Relaxed structures: MgZnSi2N4

One point defect at a time was put into MgZnSi2N4: N vacancy (site 1 of 4); Si-on-N antisite (site 2 of 4). The perfect cell has 32 atoms. Its lattice was held, and the atoms relaxed.

MgZnSi2N4 (P21), relaxed in PBE:
{"group": "P2_1", "cell": {"a": 5.291, "b": 5.059, "c": 6.397, "beta": 90.02}, "sites": [["Mg", "2a", 0.4147, 0.9924, 0.8734], ["N", "2a", 0.048, 0.8449, 0.9021], ["N", "2a", 0.109, 0.9034, 0.3468], ["N", "2a", 0.3925, 0.4111, 0.8464], ["N", "2a", 0.4436, 0.3447, 0.4051], ["Si", "2a", 0.0726, 0.4994, 0.8737], ["Si", "2a", 0.4296, 0.9996, 0.3754], ["Zn", "2a", 0.0842, 0.4966, 0.3776]]}

A neutral N vacancy (site 1 of 4) in MgZnSi2N4 (P21), 32-atom cell, spin-polarized, relaxed in PBE:
31
Lattice="-5.2907 5.0587 -0.0008 5.2907 5.0587 0.0008 -0.001 -5.0587 -6.3969" pbc="T T T"
N 0.229 3.309 -5.782
N 0.358 -1.735 -5.721
Mg 2.193 2.588 -5.665
Si 0.409 0.018 -5.574
Mg -3.038 2.536 -5.55
Si 0.38 5.054 -5.6
N -3.197 0.407 -5.446
N 2.102 0.482 -5.413
N -0.576 0.499 -4.178
N -0.565 5.534 -4.181
Zn -0.478 -2.526 -4.027
Si -2.268 -0.004 -4.002
Si 3.027 0.007 -3.986
Zn -0.454 2.552 -3.95
N 2.924 3.308 -3.834
N -2.351 3.327 -3.725
N -2.949 0.799 -2.599
N 2.354 0.781 -2.581
Zn 0.436 0.026 -2.409
Si 2.283 2.529 -2.408
Zn 0.451 5.071 -2.414
Si -3.126 2.55 -2.333
N -4.842 3.013 -2.288
N 0.599 3.024 -2.225
N 3.196 2.98 -0.976
Si -0.338 2.588 -0.771
Mg -2.162 5.021 -0.847
Mg 3.097 5.092 -0.819
Si -0.412 7.584 -0.82
N -0.26 0.812 -0.621
N -0.252 5.834 -0.62

A neutral Si-on-N antisite (site 2 of 4) in MgZnSi2N4 (P21), 32-atom cell, spin-polarized, relaxed in PBE (doubtful: the result may have an error that comes from the set-up or the analysis):
32
Lattice="-5.2907 5.0587 -0.0008 5.2907 5.0587 0.0008 -0.001 -5.0587 -6.3969" pbc="T T T"
N 0.311 -1.807 -5.804
Si 0.553 -0.069 -5.762
N 0.228 3.336 -5.799
N 2.227 0.394 -5.551
Mg -3.048 2.533 -5.586
Mg 2.152 2.503 -5.634
Si 0.31 5.083 -5.605
N -3.316 0.444 -5.46
N -0.604 5.555 -4.175
Zn -0.467 -2.422 -3.993
Si -2.509 -0.055 -4.01
Si 2.995 0.012 -4.021
Si -0.449 0.616 -3.971
Zn -0.409 2.899 -3.902
N 2.834 3.25 -3.839
N -2.4 3.337 -3.8
N 2.418 0.77 -2.559
N 2.204 5.832 -2.588
Si -3.031 2.509 -2.404
Si 2.259 2.501 -2.388
Zn 0.362 5.122 -2.431
N -4.714 2.989 -2.196
Zn 0.633 -0.069 -2.128
N 0.612 3.087 -2.147
N 3.224 2.946 -0.999
N -2.075 2.969 -0.997
Mg 3.153 5.05 -0.943
Si -0.388 2.521 -0.817
Mg -2.147 5.069 -0.752
Si -0.395 7.564 -0.809
N -0.237 5.829 -0.674
N -0.297 0.801 -0.606
